Relaxed structures: Si3GeO8

In Si3GeO8, every Ge atom was replaced by C, Ti or Sn. Each began in the structure of Si3GeO8, and the atoms and the lattice relaxed within its symmetry.

TiSi3O8 (C2), held on the lattice of Si3GeO8, relaxed in PBE (VASP):
{"group": "C2", "cell": {"a": 7.205, "b": 7.203, "c": 7.107, "beta": 90.29}, "sites": [["O", "4c", 0.0515, 0.8292, 0.2916], ["O", "4c", 0.0711, 0.1801, 0.1742], ["O", "4c", 0.1682, 0.4409, 0.9287], ["O", "4c", 0.1956, 0.5491, 0.567], ["Si", "2a", 0, 0.3084, 0], ["Si", "4c", 0.191, 0.9999, 0.2394], ["Ti", "2b", 0, 0.6932, 0.5]]}
